Relaxed structures: KGeCl3

In KGeCl3, one Ge atom in 6 was replaced by Ga, In or Sb. All runs used one cell of 30 atoms, in which the atoms and the lattice relaxed.

KGeCl3 (P21/m), relaxed in HSE06 (doubtful: two programs disagree under PBEsol):
{"group": "P2_1/m", "cell": {"a": 5.718, "b": 7.051, "c": 8.106, "beta": 107.89}, "sites": [["Cl", "2e", 0.157, 0.75, 0.1066], ["Cl", "4f", 0.3219, 0.0068, 0.6724], ["Ge", "2e", 0.4291, 0.25, 0.876], ["K", "2e", 0.1682, 0.25, 0.306]]}

KGeCl3 (P21/m), relaxed in PBEsol (doubtful: two programs disagree under PBEsol):
{"group": "P2_1/m", "cell": {"a": 5.547, "b": 6.913, "c": 7.731, "beta": 106.84}, "sites": [["Cl", "2e", 0.1467, 0.25, 0.1072], ["Cl", "4f", 0.3181, 0.5015, 0.6779], ["Ge", "2e", 0.4304, 0.75, 0.8906], ["K", "2e", 0.1743, 0.75, 0.3075]]}

KGeCl3 (P21/m), relaxed in r2SCAN (doubtful: two programs disagree under PBEsol):
{"group": "P2_1/m", "cell": {"a": 5.678, "b": 6.897, "c": 7.732, "beta": 105.99}, "sites": [["Cl", "2e", 0.1669, 0.75, 0.1183], ["Cl", "4f", 0.3113, 0.0023, 0.6713], ["Ge", "2e", 0.4217, 0.25, 0.8812], ["K", "2e", 0.1741, 0.25, 0.2978]]}

Ga substituting for Ge in KGeCl3 (P21/m), 1 in 6, spin-polarized, relaxed in HSE06:
30
Lattice="5.7007 7.0774 0.0538 2.5796 -7.0719 -7.7189 -3.1071 7.0731 -7.774" pbc="T T T"
K -0.378 1.779 -13.177
Cl 2.442 7.014 -12.953
Cl 2.501 3.58 -12.885
Cl -0.452 3.557 -10.343
Cl 5.261 7.08 -10.297
Cl 5.227 0.038 -10.212
Cl 5.254 3.473 -10.202
Cl -0.382 7.149 -10.221
K 2.414 -1.814 -10.103
K 2.428 5.335 -10.092
Ga -0.228 1.778 -8.956
Ge -0.272 8.885 -8.674
Cl 1.983 -5.347 -8.582
Ge 5.356 1.752 -8.637
Cl 2.052 8.895 -8.534
Cl 1.977 1.784 -8.427
Cl 3.177 -1.868 -6.893
Cl 3.182 5.389 -6.887
Cl 3.183 12.404 -6.886
Ge -0.199 5.279 -6.782
Ge 5.497 -1.81 -6.717
Ge 5.502 5.358 -6.726
K 2.721 1.78 -5.276
K 2.754 8.806 -5.322
Cl -0.093 -0.046 -5.16
Cl -0.133 3.576 -5.191
Cl 5.569 3.601 -5.193
Cl -0.091 7.012 -5.224
Cl 2.715 3.501 -2.501
K 5.525 5.331 -2.309

Ga substituting for Ge in KGeCl3 (P21/m), 1 in 6, spin-polarized, relaxed in PBEsol:
30
Lattice="5.5098 6.9512 0.1283 2.3912 -6.9453 -7.4087 -3.0868 6.9324 -7.52" pbc="T T T"
K -0.49 1.746 -12.699
Cl 2.315 3.463 -12.384
Cl -0.608 3.525 -9.995
Cl 4.86 0.006 -9.769
Cl 4.908 6.927 -9.849
K 2.173 -1.723 -9.721
K 2.195 5.18 -9.677
Cl -0.492 6.977 -9.708
Cl 4.935 3.448 -9.62
Ga -0.439 1.758 -8.572
Cl 1.853 -5.36 -8.227
Ge -0.362 8.776 -8.231
Cl 1.992 8.796 -8.172
Ge 5.02 1.659 -8.12
Cl 1.799 1.765 -8.082
Cl 2.937 -1.865 -6.61
Ge -0.23 5.106 -6.643
Cl 2.938 5.367 -6.602
Cl 2.942 12.093 -6.572
Ge 5.276 -1.797 -6.487
Ge 5.275 5.319 -6.531
Cl -0.114 6.921 -5.169
Cl 5.339 3.489 -5.074
K 2.663 8.67 -5.064
Cl -0.099 -0.028 -4.962
K 2.593 1.71 -5.025
Cl -0.132 3.48 -4.966
Cl 5.329 -0.045 -4.946
Cl 2.567 3.471 -2.377
K 5.27 5.239 -2.15

Ga substituting for Ge in KGeCl3 (P21/m), 1 in 6, spin-polarized, relaxed in r2SCAN:
30
Lattice="5.6631 6.9191 0.1959 2.3795 -6.9239 -7.3716 -3.2835 6.9157 -7.555" pbc="T T T"
K -0.643 1.722 -12.723
Cl 2.19 6.885 -12.376
Cl 2.215 3.463 -12.341
Cl -0.771 3.499 -9.957
Cl 4.91 6.88 -9.758
Cl 4.906 0.002 -9.709
Cl 4.912 3.419 -9.71
K 2.101 -1.783 -9.602
K 2.097 5.192 -9.582
Ga -0.503 1.733 -8.575
Cl 1.728 -5.208 -8.288
Ge -0.569 8.671 -8.321
Cl 1.732 1.749 -8.177
Cl 1.768 8.674 -8.246
Ge 5.053 1.713 -8.144
Ge -0.307 5.176 -6.572
Cl 3.032 -1.781 -6.464
Cl 3.028 5.214 -6.457
Cl 3.025 12.129 -6.459
Ge 5.363 -1.758 -6.369
Ge 5.36 5.207 -6.383
K 2.646 1.735 -5.093
K 2.651 8.621 -5.116
Cl -0.168 -0.017 -4.998
Cl -0.198 3.462 -5.009
Cl -0.168 6.885 -4.999
Cl 5.483 3.481 -4.829
Cl 2.57 0.039 -2.32
Cl 2.566 3.449 -2.349
K 5.377 5.21 -2.033

In substituting for Ge in KGeCl3 (P21/m), 1 in 6, spin-polarized, relaxed in HSE06:
30
Lattice="5.6687 7.1354 0.0773 2.5727 -7.1623 -7.8247 -3.0658 7.0886 -7.8006" pbc="T T T"
K -0.385 1.767 -13.281
Cl 2.55 3.497 -12.959
Cl -0.518 3.651 -10.572
Cl 5.204 7.041 -10.464
K 2.395 -1.796 -10.252
Cl 5.16 -0.017 -10.345
K 2.453 5.166 -10.165
Cl 5.327 3.414 -10.14
Cl -0.233 7.215 -10.144
In -0.415 1.793 -8.947
Cl 2.022 -5.676 -8.654
Ge 5.358 1.606 -8.669
Ge -0.191 9.019 -8.698
Cl 2.165 9.107 -8.513
Cl 2.022 1.889 -8.427
Cl 3.16 -2.096 -7.028
Cl 3.184 5.667 -6.997
Cl 3.183 12.371 -6.865
Ge 5.47 -1.922 -6.779
Ge -0.172 5.223 -6.808
Ge 5.492 5.481 -6.815
Cl 5.455 3.609 -5.435
K 2.704 1.74 -5.285
Cl -0.078 7.027 -5.336
K 2.771 8.866 -5.261
Cl 5.423 -0.168 -5.25
Cl -0.019 -0.097 -5.148
Cl -0.093 3.579 -5.145
Cl 2.742 3.538 -2.567
K 5.496 5.432 -2.271

In substituting for Ge in KGeCl3 (P21/m), 1 in 6, spin-polarized, relaxed in PBEsol:
30
Lattice="5.4986 6.9601 0.1716 2.3941 -7.0082 -7.571 -3.0433 6.865 -7.5465" pbc="T T T"
K -0.496 1.66 -12.842
Cl 2.355 3.277 -12.463
Cl -0.641 3.585 -10.287
Cl 4.897 6.839 -10.03
K 2.19 -1.696 -9.92
Cl 4.858 -0.046 -9.936
K 2.248 4.965 -9.776
Cl 5.045 3.392 -9.55
Cl -0.364 6.932 -9.576
In -0.569 1.772 -8.595
Cl 1.914 -5.617 -8.332
Ge 5.05 1.512 -8.166
Ge -0.325 8.826 -8.248
Cl 1.916 1.803 -8.136
Cl 2.074 8.904 -8.119
Cl 2.932 -2.09 -6.786
Cl 2.951 5.558 -6.754
Ge -0.21 4.953 -6.678
Ge 5.275 5.37 -6.679
Ge 5.26 -1.954 -6.574
Cl 2.956 11.945 -6.474
Cl 5.243 3.38 -5.455
Cl -0.079 6.87 -5.349
Cl 5.241 -0.186 -5.052
Cl -0.05 -0.168 -4.978
K 2.568 1.6 -5.049
K 2.714 8.652 -4.985
Cl -0.072 3.435 -4.897
Cl 2.607 3.462 -2.471
K 5.254 5.319 -2.03

In substituting for Ge in KGeCl3 (P21/m), 1 in 6, spin-polarized, relaxed in r2SCAN:
30
Lattice="5.642 6.978 0.1895 2.3826 -6.9898 -7.466 -3.2268 6.9468 -7.5969" pbc="T T T"
K -0.627 1.72 -12.847
Cl 2.164 6.845 -12.483
Cl 2.285 3.434 -12.434
Cl -0.771 3.608 -10.23
Cl 4.888 6.866 -9.977
Cl 4.876 -0.027 -9.873
K 2.104 -1.69 -9.752
Cl -0.55 7.027 -9.787
K 2.156 5.071 -9.678
Cl 5.011 3.393 -9.636
In -0.677 1.777 -8.58
Ge -0.483 8.834 -8.357
Cl 1.784 -5.514 -8.347
Ge 5.084 1.575 -8.189
Cl 1.799 1.819 -8.194
Cl 1.893 8.916 -8.237
Cl 3.025 -1.939 -6.593
Ge -0.268 5.105 -6.632
Cl 3.042 5.524 -6.588
Ge 5.362 5.362 -6.491
Cl 3.05 12.085 -6.511
Ge 5.352 -1.831 -6.435
Cl -0.15 6.921 -5.184
K 2.638 1.671 -5.104
Cl 5.378 3.511 -5.086
K 2.674 8.724 -5.054
Cl -0.094 -0.043 -4.966
Cl -0.144 3.489 -4.959
Cl 2.579 3.478 -2.432
K 5.36 5.259 -2.062

Sb substituting for Ge in KGeCl3 (P21/m), 1 in 6, spin-polarized, relaxed in HSE06:
30
Lattice="5.7564 7.1347 0.0369 2.6855 -7.1962 -7.8511 -2.9923 7.0559 -7.7514" pbc="T T T"
K -0.181 1.542 -13.118
Cl 2.6 3.558 -12.915
Cl 5.334 -0.026 -10.405
Cl 5.463 7.06 -10.433
K 2.411 -1.572 -10.336
Cl 5.577 3.382 -10.257
Cl -0.257 3.515 -10.346
K 2.763 5.566 -10.226
Ge 5.557 1.623 -8.756
Ge -0.076 8.853 -8.694
Cl 2.106 -5.758 -8.618
Cl 2.234 8.537 -8.46
Cl 2.118 1.667 -8.432
Sb -0.253 2.069 -8.426
Cl 3.27 -1.974 -7.167
Cl 3.331 4.969 -7.039
Cl 3.364 11.94 -6.97
Ge 5.557 -1.881 -6.858
Ge 5.636 5.259 -6.922
Ge -0.067 4.92 -6.807
Cl 5.548 7.171 -5.554
Cl -0.091 6.958 -5.492
Cl 5.543 -0.054 -5.386
K 3.005 2.04 -5.272
Cl 5.884 3.74 -5.161
K 2.644 8.965 -5.237
Cl 0.076 3.563 -4.925
Cl 2.713 0.142 -2.587
Cl 3.072 3.558 -2.452
K 5.613 5.663 -2.445

Sb substituting for Ge in KGeCl3 (P21/m), 1 in 6, spin-polarized, relaxed in PBEsol:
30
Lattice="5.6731 6.8943 0.3399 2.3836 -7.0697 -7.6442 -2.9958 6.5171 -7.2843" pbc="T T T"
K -0.341 1.102 -12.54
Cl 2.345 2.92 -12.072
Cl -0.493 3.203 -9.976
K 2.194 -1.957 -9.872
Cl 5.139 3.169 -9.861
K 2.487 4.993 -9.618
Cl 5.185 6.55 -9.455
Cl 5.025 -0.191 -9.34
Cl -0.369 6.627 -9.344
Cl 1.95 -5.285 -8.417
Cl 1.981 1.537 -8.08
Sb -0.432 1.817 -7.984
Ge 5.299 1.751 -8.038
Cl 2.159 8.394 -7.883
Ge -0.204 8.495 -7.928
Cl 2.931 -2.144 -6.711
Ge 5.256 -2.19 -6.641
Ge -0.139 4.475 -6.537
Cl 3.054 4.645 -6.488
Ge 5.389 4.655 -6.48
Cl 3.192 11.474 -6.24
Cl -0.171 -0.252 -5.514
Cl 5.432 -0.221 -5.355
Cl 0.004 6.534 -5.09
K 2.781 1.638 -4.963
Cl -0.047 3.071 -4.671
K 2.619 8.291 -4.673
Cl 5.56 3.25 -4.626
Cl 2.698 3.517 -2.393
K 5.428 5.257 -2.037

Sb substituting for Ge in KGeCl3 (P21/m), 1 in 6, spin-polarized, relaxed in r2SCAN:
30
Lattice="5.7223 6.9433 0.2787 2.4062 -7.0583 -7.5538 -3.1782 6.7668 -7.4869" pbc="T T T"
K -0.471 1.316 -12.74
Cl 2.279 3.213 -12.264
Cl -0.675 3.341 -10.12
K 2.114 -1.797 -9.818
Cl 5.086 3.289 -9.827
Cl 4.968 -0.114 -9.661
K 2.406 5.235 -9.651
Cl -0.561 6.83 -9.727
Cl 5.134 6.786 -9.719
Cl 1.812 -5.395 -8.428
Cl 1.855 1.693 -8.207
Ge 5.21 1.677 -8.176
Ge -0.415 8.612 -8.227
Sb -0.545 1.992 -8.13
Cl 1.937 8.547 -8.144
Cl 3.047 -1.992 -6.633
Ge -0.216 4.725 -6.619
Ge 5.367 -2 -6.5
Cl 3.114 4.917 -6.495
Ge 5.442 4.964 -6.455
Cl 3.171 11.76 -6.41
Cl -0.177 -0.115 -5.304
Cl -0.082 6.711 -5.156
Cl 5.498 -0.146 -5.08
K 2.78 1.724 -5.053
K 2.575 8.506 -4.914
Cl -0.096 3.297 -4.79
Cl 5.611 3.396 -4.745
Cl 2.664 3.483 -2.378
K 5.423 5.32 -2.06
